V3Fe5 (R32)

This crystal was built from Cr (Pm-3n) by replacing Cr by Mn, then replacing 62.5% of the Mn by Fe in an ordered pattern, then replacing Mn by V.

Structure relaxed by r2SCAN in our DFT code. Relaxed separately: the machine-learned potential PET-OMat-S.

Computing times, on virtual CPUs of a shared AMD EPYC server
Method | k-points | One run
r2SCAN (our DFT code) | 9×9×9 | 3.4 min on 1 CPU
r2SCAN+rVV10 (our DFT code) | 9×9×9 | 2.5 min on 1 CPU
RPA@PBEsol (VASP) | n/a | not given
PET-OMat-S | n/a | under 1 s on 1 CPU
PBEsol+DMFT (w2dynamics) | 10×10×10 | not given
One run is the wall time to compute the 8-atom cell from scratch, at fixed geometry with those k-points, plus any analysis of its bands, orbitals and charges, which differs between methods. The RPA's time for a cell covers about twenty starts of its program, on the primitive cell and several k-meshes, which count as one run. DMFT's k-points and times are for primitive cells, which can have fewer atoms, and one run covers its bands and all the iterations of its loop.

r2SCAN tends to overstate a metal's moments. The spins were started parallel, and another order may lie lower.

data_V3Fe5
_symmetry_space_group_name_H-M 'R32'
_symmetry_Int_Tables_number 155
_cell_length_a 6.503
_cell_length_b 6.503
_cell_length_c 8.049
_cell_angle_alpha 90
_cell_angle_beta 90
_cell_angle_gamma 120
loop_
_atom_site_label
_atom_site_fract_x
_atom_site_fract_y
_atom_site_fract_z
Fe1 0 0 0.249
Fe2 0 0.7515 0
V1 0 0.2572 0.5

Formation energy (eV/atom): PET-OMat-S gives −0.097
Volume per atom (Å³): PET-OMat-S gives 11.80
Bulk modulus (GPa): PET-OMat-S gives 168

Dynamical mean-field theory (PBEsol+DMFT in w2dynamics; U = 6.6 eV and J = 0.82 eV on Fe d; U = 4.9 eV and J = 0.64 eV on V d) describes the paramagnet at 600 K. Such results depend on U and J. The paramagnet is a Fermi liquid. It has a mass enhancement of 2.1 and unscreened d moments of up to 0.8 μB.

At 0 K, r2SCAN finds no imaginary vibration at the zone centre. The RPA's numerical error is about 5 meV per atom in a crystal with a clear gap and 15 in one without (40 in a magnetic metal), or at times three times that, so it doesn't resolve smaller differences. Its formation energies count from magnetic elements whose own energies can be 0.1 to 0.2 eV per atom off. In RPA@PBEsol (VASP), at the r2SCAN geometry and so with some strain energy, this crystal's formation energy from the elements is −0.079 eV/atom.